Relaxed structures: MoWS2Se2

In MoWS2Se2, every Mo atom was replaced by Ti, Nb or Ta. Each began in the structure of MoWS2Se2, and the atoms and the lattice relaxed within its symmetry.

TiWS2Se2 (P3m1), relaxed in r2SCAN+D3(BJ) (VASP):
{"group": "P3m1", "cell": {"a": 3.305, "c": 25.136}, "sites": [["S", "1a", 0, 0, 0.444], ["S", "1a", 0, 0, 0.8068], ["S", "1c", "2/3", "1/3", 0.5648], ["S", "1c", "2/3", "1/3", 0.6854], ["Se", "1a", 0, 0, 0.3177], ["Se", "1a", 0, 0, 0.9317], ["Se", "1c", "2/3", "1/3", 0.0598], ["Se", "1c", "2/3", "1/3", 0.1907], ["Ti", "1a", 0, 0, 0.1251], ["Ti", "1c", "2/3", "1/3", 0.8645], ["W", "1a", 0, 0, 0.6251], ["W", "1c", "2/3", "1/3", 0.3844]]}

TiWS2Se2 (P3m1), relaxed in PBE+D3(BJ) (VASP):
{"group": "P3m1", "cell": {"a": 3.278, "c": 24.605}, "sites": [["S", "1a", 0, 0, 0.4456], ["S", "1a", 0, 0, 0.8053], ["S", "1c", "2/3", "1/3", 0.5632], ["S", "1c", "2/3", "1/3", 0.6876], ["Se", "1a", 0, 0, 0.315], ["Se", "1a", 0, 0, 0.9341], ["Se", "1c", "2/3", "1/3", 0.0575], ["Se", "1c", "2/3", "1/3", 0.1929], ["Ti", "1a", 0, 0, 0.1249], ["Ti", "1c", "2/3", "1/3", 0.8645], ["W", "1a", 0, 0, 0.6253], ["W", "1c", "2/3", "1/3", 0.3842]]}

NbWS2Se2 (P3m1), relaxed in r2SCAN+D3(BJ) (VASP):
{"group": "P3m1", "cell": {"a": 3.306, "c": 25.22}, "sites": [["Nb", "1a", 0, 0, 0.1256], ["Nb", "1c", "2/3", "1/3", 0.8647], ["S", "1a", 0, 0, 0.4441], ["S", "1a", 0, 0, 0.804], ["S", "1c", "2/3", "1/3", 0.5645], ["S", "1c", "2/3", "1/3", 0.6847], ["Se", "1a", 0, 0, 0.3183], ["Se", "1a", 0, 0, 0.9335], ["Se", "1c", "2/3", "1/3", 0.0577], ["Se", "1c", "2/3", "1/3", 0.1937], ["W", "1a", 0, 0, 0.6245], ["W", "1c", "2/3", "1/3", 0.3847]]}

NbWS2Se2 (P3m1), relaxed in PBE+D3(BJ) (VASP):
{"group": "P3m1", "cell": {"a": 3.281, "c": 24.713}, "sites": [["Nb", "1a", 0, 0, 0.1254], ["Nb", "1c", "2/3", "1/3", 0.8649], ["S", "1a", 0, 0, 0.4458], ["S", "1a", 0, 0, 0.8024], ["S", "1c", "2/3", "1/3", 0.5628], ["S", "1c", "2/3", "1/3", 0.6866], ["Se", "1a", 0, 0, 0.3158], ["Se", "1a", 0, 0, 0.9359], ["Se", "1c", "2/3", "1/3", 0.0553], ["Se", "1c", "2/3", "1/3", 0.1957], ["W", "1a", 0, 0, 0.6247], ["W", "1c", "2/3", "1/3", 0.3846]]}

TaWS2Se2 (P3m1), relaxed in r2SCAN+D3(BJ) (VASP):
{"group": "P3m1", "cell": {"a": 3.308, "c": 25.282}, "sites": [["S", "1a", 0, 0, 0.444], ["S", "1a", 0, 0, 0.8042], ["S", "1c", "2/3", "1/3", 0.5644], ["S", "1c", "2/3", "1/3", 0.6843], ["Se", "1a", 0, 0, 0.3185], ["Se", "1a", 0, 0, 0.9331], ["Se", "1c", "2/3", "1/3", 0.0584], ["Se", "1c", "2/3", "1/3", 0.1935], ["Ta", "1a", 0, 0, 0.1259], ["Ta", "1c", "2/3", "1/3", 0.8647], ["W", "1a", 0, 0, 0.6243], ["W", "1c", "2/3", "1/3", 0.3847]]}
